Sc2AlGa (P4/mmm)

Sc2AlGa was derived from Sc2ZnGa (P4/mmm) by replacing Zn by Al.

How was it computed?
Our DFT code relaxed the cell in r2SCAN, with our DFT code's soft PAW datasets, plane waves to 500 eV, Gaussian smearing of 0.1 eV. A copy was also relaxed with PBEsol (our DFT code).

Computing times, on virtual CPUs of a shared AMD EPYC server
Method | k-points | One run
r2SCAN (our DFT code) | 8×8×12 | 23 s on 1 CPU
PBEsol (our DFT code) | 8×8×12 | 19 s on 1 CPU
r2SCAN+rVV10 (VASP) | 8×8×12 | not given
HSE06 (our DFT code) | 7×7×10 | 30 s on 4 CPUs
One run is the wall time to compute the 4-atom cell from scratch, at fixed geometry with those k-points, plus any analysis of its bands, orbitals and charges, which differs between methods.

The plasma energy is the unscreened one, from the bands' slopes on the Fermi surface, which was sampled on a fine grid of its own, and not on the k-mesh. It is not the plasmon's energy, which is shifted by transitions between bands. Among metals that have been measured, Drude fits to optical data mostly come within 10% of such values for simple and noble metals. They are up to about 40% lower for transition metals and their compounds, and lower still for strongly correlated ones. The mean over directions is a root mean square. The product ρλ of resistivity and mean free path follows from the Fermi surface alone, which was sampled on a fine grid of its own, and not on the k-mesh. It assumes one mean free path λ for all electrons, and gives neither ρ nor λ by itself. The smaller it is, the less resistivity a thin film's or wire's surfaces add. As a guide to real films it is rough: among metals that have been measured, fits to resistivity against thickness match it for some, and are larger for most, at times tenfold. The mean over directions is a harmonic one.

Where are the atoms?
data_Sc2AlGa
_symmetry_space_group_name_H-M 'P4/mmm'
_symmetry_Int_Tables_number 123
_cell_length_a 4.752
_cell_length_b 4.752
_cell_length_c 3.348
_cell_angle_alpha 90
_cell_angle_beta 90
_cell_angle_gamma 90
loop_
_atom_site_label
_atom_site_fract_x
_atom_site_fract_y
_atom_site_fract_z
Sc1 0 0.5 0.5
Al1 0 0 0
Ga1 0.5 0.5 0

What does the calculation predict?
Property | r2SCAN | PBEsol
Formation energy (eV/atom) | −0.560 | −0.544
Volume per atom (Å³) | 18.91 | 18.44
Drude plasma energy (mean over directions), in eV | 3.76 | 3.60
Resistivity times mean free path, ρλ (mean over directions), in 10⁻¹⁶ Ω m² | 19.0 | 19.4

It has no band gap in r2SCAN, and the states at the Fermi level are mainly Sc d. It has none in HSE06 either.

What is known of its stability?
At 0 K, SG4 in the program VASP finds no imaginary vibration at the zone centre.